Relaxed structures: CrPd9Ag2

In CrPd9Ag2, one Cr atom in 4 was replaced by Ti, Fe or Mo. All runs used one cell of 48 atoms, in which the atoms and the lattice relaxed.

Ti substituting for Cr in CrPd9Ag2 (P4/mmm), 1 in 4, spin-polarized, not the ground state, relaxed in PBEsol:
{"group": "I4/mmm", "cell": {"a": 7.8, "c": 23.278}, "sites": [["Ag", "4e", 0, 0, 0.1655], ["Ag", "4e", 0, 0, 0.3347], ["Ag", "8g", 0, 0.5, 0.1657], ["Cr", "2b", 0, 0, 0.5], ["Cr", "4c", 0, 0.5, 0], ["Pd", "8h", 0.2486, 0.2486, 0], ["Pd", "16m", 0.2498, 0.2498, 0.3352], ["Pd", "16n", 0, 0.2497, 0.25], ["Pd", "16n", 0, 0.2499, 0.4207], ["Pd", "16n", 0, 0.2504, 0.0798], ["Ti", "2a", 0, 0, 0]]}

Fe substituting for Cr in CrPd9Ag2 (P4/mmm), 1 in 4, spin-polarized, not the ground state, relaxed in PBEsol:
{"group": "I4/mmm", "cell": {"a": 7.79, "c": 23.269}, "sites": [["Ag", "4e", 0, 0, 0.1654], ["Ag", "4e", 0, 0, 0.3346], ["Ag", "8g", 0, 0.5, 0.1653], ["Cr", "2b", 0, 0, 0.5], ["Cr", "4c", 0, 0.5, 0], ["Fe", "2a", 0, 0, 0], ["Pd", "8h", 0.2496, 0.2496, 0], ["Pd", "16m", 0.2499, 0.2499, 0.1647], ["Pd", "16n", 0, 0.2499, 0.0794], ["Pd", "16n", 0, 0.2499, 0.4206], ["Pd", "16n", 0, 0.25, 0.25]]}

Mo substituting for Cr in CrPd9Ag2 (P4/mmm), 1 in 4, spin-polarized, not the ground state, relaxed in PBEsol:
{"group": "I4/mmm", "cell": {"a": 7.798, "c": 23.306}, "sites": [["Ag", "4e", 0, 0, 0.166], ["Ag", "4e", 0, 0, 0.3348], ["Ag", "8g", 0, 0.5, 0.1655], ["Cr", "2b", 0, 0, 0.5], ["Cr", "4c", 0, 0.5, 0], ["Mo", "2a", 0, 0, 0], ["Pd", "8h", 0.2469, 0.2469, 0], ["Pd", "16m", 0.2497, 0.2497, 0.3352], ["Pd", "16n", 0, 0.2497, 0.0799], ["Pd", "16n", 0, 0.2497, 0.421], ["Pd", "16n", 0, 0.2501, 0.2501]]}
